Computed properties of K3Ga3SeS2Te3 (P1)

K3Ga3SeS2Te3 was modelled from InGaSeTe (Cm; itself made from InSe by substitution) by replacing 66.7% of the Se by S in an ordered pattern, then replacing In by K.

Structure relaxed by rVV10 in a DFT program. Relaxed separately: r2SCAN+D3(BJ).

Computing times, on virtual CPUs of a shared AMD EPYC server
Method | k-points | One run
rVV10 | 5×5×4 | 2.9 min on 1 CPU
r2SCAN+D3(BJ) | 5×5×4 | 2.7 min on 1 CPU
HSE06+D3(BJ) | 5×5×4 | 2.1 min on 6 CPUs
One run is the wall time to compute the 12-atom cell from scratch, at fixed geometry with those k-points, plus any analysis of its bands, orbitals and charges, which differs between methods.

An atom moved by 1.5 Å as the cell relaxed, so its bonds may not be those that it was built with. The cell's proportions changed by 81% as it relaxed. Spin-orbit coupling is left out of the properties listed below, though the crystal holds Te. The formation energy's elemental references include the S8 molecule. The geometry comes from the rVV10 functional, which tends to make lattice constants too large, by up to about 3%.

data_K3Ga3SeS2Te3
_symmetry_space_group_name_H-M 'P1'
_symmetry_Int_Tables_number 1
_cell_length_a 5.73
_cell_length_b 7.645
_cell_length_c 8.877
_cell_angle_alpha 110.74
_cell_angle_beta 105.04
_cell_angle_gamma 91.42
loop_
_atom_site_label
_atom_site_fract_x
_atom_site_fract_y
_atom_site_fract_z
Ga1 0.7323 0.6066 0.0701
Ga2 0.0592 0.603 0.7426
Ga3 0.3864 0.6073 0.4177
S1 0.8607 0.4032 0.8401
S2 0.1903 0.4036 0.5118
Se1 0.5242 0.3944 0.1736
K1 0.9837 0.1542 0.093
K2 0.3165 0.1598 0.7565
K3 0.6535 0.1573 0.4327
Te1 0.7659 0.8366 0.6555
Te2 0.0977 0.838 0.3207
Te3 0.4297 0.8359 0.9856

Band gap (eV): rVV10 gives 0.00, r2SCAN+D3(BJ) gives 0.17
Formation energy (eV/atom): rVV10 gives −0.810, r2SCAN+D3(BJ) gives −0.951
Volume per atom (Å³): rVV10 gives 29.02, r2SCAN+D3(BJ) gives 27.83
Bulk modulus (GPa): r2SCAN+D3(BJ) gives 35

It has no band gap in rVV10.

At 0 K, rVV10 finds no imaginary vibration at the zone centre.